Relaxed structures: Ge3Sn

Shear strain was applied to Ge3Sn between [001] and [010]. The strain is the decrease of the right angle between them, in hundredths of a radian. Only the atoms relaxed in the strained cells.

Ge3Sn (C2/m), +1.5% shear strain between [001] and [010], relaxed in PBEsol:
{"group": "P-1", "cell": {"a": 4.158, "b": 7.206, "c": 7.989, "alpha": 116.21, "beta": 104.69, "gamma": 90.86}, "sites": [["Ge", "2i", 0.2235, 0.5529, 0.4442], ["Ge", "2i", 0.2772, 0.9416, 0.5565], ["Ge", "2i", 0.4613, 0.1133, 0.9216], ["Sn", "2i", 0.0351, 0.3503, 0.0621]]}

Ge3Sn (C2/m), +3% shear strain between [001] and [010], relaxed in PBEsol:
{"group": "P-1", "cell": {"a": 4.159, "b": 7.207, "c": 7.975, "alpha": 116.01, "beta": 104.32, "gamma": 91.72}, "sites": [["Ge", "2i", 0.2249, 0.553, 0.4442], ["Ge", "2i", 0.276, 0.9415, 0.5565], ["Ge", "2i", 0.4617, 0.1132, 0.9215], ["Sn", "2i", 0.0392, 0.3505, 0.0622]]}

Ge3Sn (C2/m), +4.5% shear strain between [001] and [010], relaxed in PBEsol:
{"group": "P-1", "cell": {"a": 4.159, "b": 7.208, "c": 7.962, "alpha": 115.81, "beta": 103.95, "gamma": 92.58}, "sites": [["Ge", "2i", 0.2264, 0.5531, 0.4443], ["Ge", "2i", 0.2748, 0.9413, 0.5564], ["Ge", "2i", 0.4618, 0.1131, 0.9213], ["Sn", "2i", 0.0432, 0.3506, 0.0623]]}
